Relaxed structures: MoO3

The amount of Ge in MoO3 was varied, by putting it in place of one O atom (site 1 of 3) in cells of 32 and 16 atoms. In each cell the atoms and the lattice relaxed.

MoO3 (Pnma), relaxed in optPBE-vdW (VASP):
{"group": "Pnma", "cell": {"a": 14.466, "b": 3.71, "c": 3.952}, "sites": [["Mo", "4c", 0.1024, 0.25, 0.075], ["O", "4c", 0.0648, 0.75, 0.9992], ["O", "4c", 0.0872, 0.25, 0.5176], ["O", "4c", 0.2185, 0.25, 0.0332]]}

Ge substituting for O (site 1 of 3) in MoO3 (Pnma), 4.17% Ge, spin-polarized, relaxed in r2SCAN+rVV10 (our DFT code):
32
Lattice="-0.0421 3.6804 3.9959 -0.0421 -3.6804 3.9959 13.7583 0 -0.1798" pbc="T T T"
Mo 8.287 0.92 1.574
O 12.704 -0.481 1.807
O 9.945 0.92 1.786
O 7.747 -0.915 1.894
O 5.915 0.92 1.917
O 3.786 -1.083 2.025
Ge 0.169 0.92 2
Mo 5.438 -0.933 2.251
O 12.751 -2.76 3.498
Mo 1.553 -2.76 3.832
O 8.073 -2.76 3.841
O 10.588 -0.914 3.789
Mo 12.24 -0.92 3.8
O 3.166 0.92 3.766
O 8.077 0.92 3.839
O 10.588 2.754 3.789
Mo 12.24 2.76 3.8
O 0.961 -0.92 4.006
O 5.611 -0.921 3.974
O 0.961 2.76 4.006
O 5.611 2.761 3.974
O 12.75 0.92 4.113
Mo 1.549 0.92 4.19
O 3.164 -2.76 4.273
Mo 8.242 0.92 5.569
O 12.662 -1.359 5.803
O 9.903 0.92 5.796
O 7.705 -0.926 5.89
O 5.98 0.92 5.916
O 3.744 -0.757 6.021
O 1.279 0.92 6.006
Mo 5.396 -0.907 6.247

Ge substituting for O (site 1 of 3) in MoO3 (Pnma), 4.17% Ge, spin-polarized, relaxed in optPBE-vdW (VASP) (doubtful):
32
Lattice="-0.0397 3.7155 4.0454 -0.0397 -3.7155 4.0454 14.4251 0 -0.1667" pbc="T T T"
Mo 8.671 0.929 1.616
O 13.35 -0.488 1.843
O 10.35 0.929 1.815
O 8.113 -0.921 1.927
O 6.221 0.929 1.943
Ge 0.186 0.929 2.019
O 4.079 -1.09 2.055
Mo 5.751 -0.942 2.277
O 13.337 -2.787 3.566
O 3.206 0.929 3.793
Mo 1.585 -2.787 3.877
O 8.453 -2.787 3.913
O 11.201 -0.919 3.852
Mo 12.873 -0.927 3.863
O 8.459 0.929 3.909
O 11.201 2.777 3.852
Mo 12.873 2.785 3.863
O 5.92 -0.923 4.02
O 5.92 2.781 4.02
O 0.976 -0.929 4.05
O 0.976 2.786 4.05
Mo 1.578 0.929 4.236
O 13.347 0.929 4.165
O 3.204 -2.787 4.353
Mo 8.618 0.929 5.661
O 13.31 -1.369 5.889
O 10.297 0.929 5.885
O 8.073 -0.937 5.972
O 6.307 0.929 6.002
O 4.039 -0.768 6.1
O 1.35 0.929 6.078
Mo 5.711 -0.916 6.323

Ge substituting for O (site 1 of 3) in MoO3 (Pnma), 8.33% Ge, spin-polarized, relaxed in r2SCAN+rVV10 (our DFT code):
16
Lattice="0 3.6881 0 -0.0843 0 4.2685 13.1149 0 -0.2832" pbc="T T T"
O 5.4 2.766 -0.106
Mo 1.627 0.922 0.027
O 3.306 0.922 0.044
O 1.036 2.766 0.017
Mo 7.874 0.922 1.516
O 9.527 0.922 1.836
O 12.277 2.766 1.831
O 7.379 2.766 1.933
O 5.684 0.922 2.044
Ge 0.277 0.922 2.138
O 3.507 2.766 2.173
Mo 5.161 2.766 2.465
O 12.055 0.922 3.963
O 9.902 2.766 3.957
Mo 11.55 2.766 3.96
O 7.683 0.922 4.082

Ge substituting for O (site 1 of 3) in MoO3 (Pnma), 8.33% Ge, spin-polarized, relaxed in rVV10 (our DFT code):
16
Lattice="0 3.7279 0 -0.0852 0 4.3322 13.419 0 -0.2842" pbc="T T T"
O 5.526 2.796 -0.116
Mo 1.679 0.932 0.035
O 1.083 2.796 0.025
O 3.377 0.932 0.05
Mo 8.055 0.932 1.538
O 9.73 0.932 1.862
O 12.544 2.796 1.87
O 7.548 2.796 1.961
O 5.818 0.932 2.069
Ge 0.291 0.932 2.177
O 3.613 2.796 2.2
Mo 5.289 2.796 2.496
O 12.32 0.932 4.031
O 10.133 2.796 4.013
Mo 11.803 2.796 4.025
O 7.861 0.932 4.146

Ge substituting for O (site 1 of 3) in MoO3 (Pnma), 8.33% Ge, spin-polarized, relaxed in optPBE-vdW (VASP):
16
Lattice="0 3.7266 0 -0.0775 0 4.3766 13.6482 0 -0.2591" pbc="T T T"
Mo 1.639 0.932 0.036
O 1.057 2.795 0.03
O 3.334 0.932 0.051
Mo 8.166 0.932 1.563
O 9.835 0.932 1.896
O 12.792 2.795 1.927
O 7.659 2.795 1.985
O 5.942 0.932 2.11
Ge 0.3 0.932 2.204
O 3.747 2.795 2.23
Mo 5.416 2.795 2.536
O 12.575 0.932 4.103
O 10.407 2.795 4.08
Mo 12.075 2.795 4.094
O 7.993 0.932 4.221
O 5.549 2.795 4.251
